Relaxed structures: Hg5ZnSe5Te

Biaxial strain was applied to Hg5ZnSe5Te in the (0001) plane. Positive strain is tensile. The atoms and the rest of the lattice relaxed, so that the only stress is the imposed one.

Hg5ZnSe5Te (P3), relaxed in OFR2 (VASP):
{"group": "P3", "cell": {"a": 7.486, "c": 7.101}, "sites": [["Hg", "1b", "1/3", "2/3", 0.9848], ["Hg", "1c", "2/3", "1/3", 0.0012], ["Hg", "3d", 0.3245, 0.3104, 0.5081], ["Se", "1a", 0, 0, 0.3436], ["Se", "1c", "2/3", "1/3", 0.3779], ["Se", "3d", 0.313, 0.3089, 0.8824], ["Te", "1b", "1/3", "2/3", 0.3795], ["Zn", "1a", 0, 0, 0.9964]]}

Hg5ZnSe5Te (P3), +1% biaxial strain in the (0001) plane, relaxed in r2SCAN (VASP):
{"group": "P3", "cell": {"a": 7.614, "c": 7.091}, "sites": [["Hg", "1b", "1/3", "2/3", 0.9847], ["Hg", "1c", "2/3", "1/3", 0.9983], ["Hg", "3d", 0.3253, 0.3106, 0.5054], ["Se", "1a", 0, 0, 0.3465], ["Se", "1c", "2/3", "1/3", 0.3795], ["Se", "3d", 0.3128, 0.3087, 0.8839], ["Te", "1b", "1/3", "2/3", 0.3827], ["Zn", "1a", 0, 0, 0.9955]]}

Hg5ZnSe5Te (P3), +1% biaxial strain in the (0001) plane, relaxed in PBEsol (GPAW):
{"group": "P3", "cell": {"a": 7.555, "c": 7.029}, "sites": [["Hg", "1b", "1/3", "2/3", 0.9833], ["Hg", "1c", "2/3", "1/3", 0.9979], ["Hg", "3d", 0.3258, 0.3118, 0.5051], ["Se", "1a", 0, 0, 0.348], ["Se", "1c", "2/3", "1/3", 0.3794], ["Se", "3d", 0.3133, 0.3095, 0.8842], ["Te", "1b", "1/3", "2/3", 0.382], ["Zn", "1a", 0, 0, 0.9967]]}

Hg5ZnSe5Te (P3), +1% biaxial strain in the (0001) plane, relaxed in OFR2 (VASP):
{"group": "P3", "cell": {"a": 7.561, "c": 7.043}, "sites": [["Hg", "1b", "1/3", "2/3", 0.9839], ["Hg", "1c", "2/3", "1/3", 0.9981], ["Hg", "3d", 0.3252, 0.3108, 0.5057], ["Se", "1a", 0, 0, 0.3462], ["Se", "1c", "2/3", "1/3", 0.3794], ["Se", "3d", 0.3129, 0.3089, 0.8842], ["Te", "1b", "1/3", "2/3", 0.3824], ["Zn", "1a", 0, 0, 0.9955]]}

Hg5ZnSe5Te (P3), +2% biaxial strain in the (0001) plane, relaxed in r2SCAN (VASP):
{"group": "P3", "cell": {"a": 7.69, "c": 7.036}, "sites": [["Hg", "1b", "1/3", "2/3", 0.9836], ["Hg", "1c", "2/3", "1/3", 0.9955], ["Hg", "3d", 0.326, 0.3111, 0.5032], ["Se", "1a", 0, 0, 0.349], ["Se", "1c", "2/3", "1/3", 0.3809], ["Se", "3d", 0.3127, 0.3086, 0.8855], ["Te", "1b", "1/3", "2/3", 0.385], ["Zn", "1a", 0, 0, 0.9952]]}

Hg5ZnSe5Te (P3), +2% biaxial strain in the (0001) plane, relaxed in PBEsol (GPAW):
{"group": "P3", "cell": {"a": 7.63, "c": 6.971}, "sites": [["Hg", "1b", "1/3", "2/3", 0.982], ["Hg", "1c", "2/3", "1/3", 0.9955], ["Hg", "3d", 0.3262, 0.3122, 0.5028], ["Se", "1a", 0, 0, 0.3502], ["Se", "1c", "2/3", "1/3", 0.3812], ["Se", "3d", 0.3133, 0.3095, 0.8859], ["Te", "1b", "1/3", "2/3", 0.3845], ["Zn", "1a", 0, 0, 0.9955]]}

Hg5ZnSe5Te (P3), +2% biaxial strain in the (0001) plane, relaxed in OFR2 (VASP):
{"group": "P3", "cell": {"a": 7.635, "c": 6.982}, "sites": [["Hg", "1b", "1/3", "2/3", 0.9822], ["Hg", "1c", "2/3", "1/3", 0.9946], ["Hg", "3d", 0.3262, 0.3114, 0.5032], ["Se", "1a", 0, 0, 0.3493], ["Se", "1c", "2/3", "1/3", 0.3806], ["Se", "3d", 0.3126, 0.3087, 0.8861], ["Te", "1b", "1/3", "2/3", 0.3848], ["Zn", "1a", 0, 0, 0.9957]]}

Hg5ZnSe5Te (P3), +3% biaxial strain in the (0001) plane, relaxed in r2SCAN (VASP):
{"group": "P3", "cell": {"a": 7.765, "c": 6.982}, "sites": [["Hg", "1b", "1/3", "2/3", 0.9831], ["Hg", "1c", "2/3", "1/3", 0.9937], ["Hg", "3d", 0.3262, 0.311, 0.5011], ["Se", "1a", 0, 0, 0.3506], ["Se", "1c", "2/3", "1/3", 0.3825], ["Se", "3d", 0.3127, 0.3084, 0.8869], ["Te", "1b", "1/3", "2/3", 0.3876], ["Zn", "1a", 0, 0, 0.9936]]}

Hg5ZnSe5Te (P3), +3% biaxial strain in the (0001) plane, relaxed in PBEsol (GPAW):
{"group": "P3", "cell": {"a": 7.705, "c": 6.915}, "sites": [["Hg", "1b", "1/3", "2/3", 0.9809], ["Hg", "1c", "2/3", "1/3", 0.9936], ["Hg", "3d", 0.3265, 0.3124, 0.5007], ["Se", "1a", 0, 0, 0.3521], ["Se", "1c", "2/3", "1/3", 0.3828], ["Se", "3d", 0.3134, 0.3095, 0.8875], ["Te", "1b", "1/3", "2/3", 0.3869], ["Zn", "1a", 0, 0, 0.9943]]}

Hg5ZnSe5Te (P3), +3% biaxial strain in the (0001) plane, relaxed in OFR2 (VASP):
{"group": "P3", "cell": {"a": 7.71, "c": 6.923}, "sites": [["Hg", "1b", "1/3", "2/3", 0.9814], ["Hg", "1c", "2/3", "1/3", 0.9926], ["Hg", "3d", 0.3264, 0.3115, 0.5009], ["Se", "1a", 0, 0, 0.3511], ["Se", "1c", "2/3", "1/3", 0.3825], ["Se", "3d", 0.3126, 0.3087, 0.8878], ["Te", "1b", "1/3", "2/3", 0.3875], ["Zn", "1a", 0, 0, 0.9938]]}

Hg5ZnSe5Te (P3), +3% biaxial strain in the (0001) plane, other dimensions held, relaxed in r2SCAN (VASP):
{"group": "P3", "cell": {"a": 7.765, "c": 7.147}, "sites": [["Hg", "1b", "1/3", "2/3", 0.9862], ["Hg", "1c", "2/3", "1/3", 0.9978], ["Hg", "3d", 0.3257, 0.3109, 0.5036], ["Se", "1a", 0, 0, 0.3483], ["Se", "1c", "2/3", "1/3", 0.3807], ["Se", "3d", 0.3128, 0.3085, 0.884], ["Te", "1b", "1/3", "2/3", 0.3844], ["Zn", "1a", 0, 0, 0.995]]}

Hg5ZnSe5Te (P3), +3% biaxial strain in the (0001) plane, other dimensions held, relaxed in PBEsol (GPAW):
{"group": "P3", "cell": {"a": 7.705, "c": 7.087}, "sites": [["Hg", "1b", "1/3", "2/3", 0.9845], ["Hg", "1c", "2/3", "1/3", 0.9976], ["Hg", "3d", 0.3262, 0.3123, 0.5033], ["Se", "1a", 0, 0, 0.35], ["Se", "1c", "2/3", "1/3", 0.3807], ["Se", "3d", 0.3135, 0.3096, 0.8842], ["Te", "1b", "1/3", "2/3", 0.3837], ["Zn", "1a", 0, 0, 0.9961]]}

Hg5ZnSe5Te (P3), +3% biaxial strain in the (0001) plane, other dimensions held, relaxed in OFR2 (VASP):
{"group": "P3", "cell": {"a": 7.71, "c": 7.102}, "sites": [["Hg", "1b", "1/3", "2/3", 0.985], ["Hg", "1c", "2/3", "1/3", 0.9976], ["Hg", "3d", 0.3256, 0.3112, 0.5038], ["Se", "1a", 0, 0, 0.3482], ["Se", "1c", "2/3", "1/3", 0.3807], ["Se", "3d", 0.3129, 0.3089, 0.8844], ["Te", "1b", "1/3", "2/3", 0.384], ["Zn", "1a", 0, 0, 0.995]]}
